Crystal record: HfTiGe (P-62m)

The starting structure is a calculated one from the Open Quantum Materials Database.

We optimised the atoms and lattice with plane-wave r2SCAN in VASP, keeping the symmetry. We then ran LDA (GPAW) on the result. For comparison we relaxed it with PBEsol (VASP) and the machine-learned potential PET-MAD-S 1.6.

Computing times, on virtual CPUs of a shared AMD EPYC server
Method | k-points | One run
r2SCAN (VASP) | 6×6×9 | not given
r2SCAN (GPAW) | 6×6×9 | 12 min on 8 CPUs
PBEsol (VASP) | 6×6×9 | not given
LDA (GPAW) | 6×6×9 | 6.2 min on 2 CPUs
OFR2 (VASP) | 6×6×9 | not given
PET-MAD-S 1.6 | n/a | under 1 s on 1 CPU
One run is the wall time to compute the 9-atom cell from scratch, at fixed geometry with those k-points, plus any analysis of its bands, orbitals and charges, which differs between methods.

The density of states is a broadened average over interpolated bands, and can be 20% or more from the value at the Fermi level itself.

The crystal is hexagonal (P-62m). Its primitive cell in POSCAR format:
HfTiGe
1.0
3.5236 0 6.1031
3.5236 0 -6.1031
0 3.6879 0
Ti Ge Hf
3 3 3
Direct
0 0.2501 0.5
0.2501 0 0.5
0.7499 0.7499 0.5
0 0 0
0.6667 0.3333 0.5
0.3333 0.6667 0.5
0 0.5948 0
0.5948 0 0
0.4052 0.4052 0

Method | Formation energy (eV/atom) | Volume per atom (Å³) | Bulk modulus (GPa) | Density of states at E_F (states/eV per atom)
r2SCAN | −0.758 | 17.62 | n/a | 0.47
PBEsol | −0.756 | 17.25 | n/a | 0.51
PET-MAD-S 1.6 | −0.729 | 17.71 | 120 | n/a
LDA | n/a | n/a | n/a | 0.54

It has no band gap in r2SCAN, and the states at the Fermi level are mainly Ti d and Hf d.

At 0 K, PET-MAD-S 1.6 finds it unstable, with imaginary vibration in a supercell of 18 atoms (down to 138i cm⁻¹).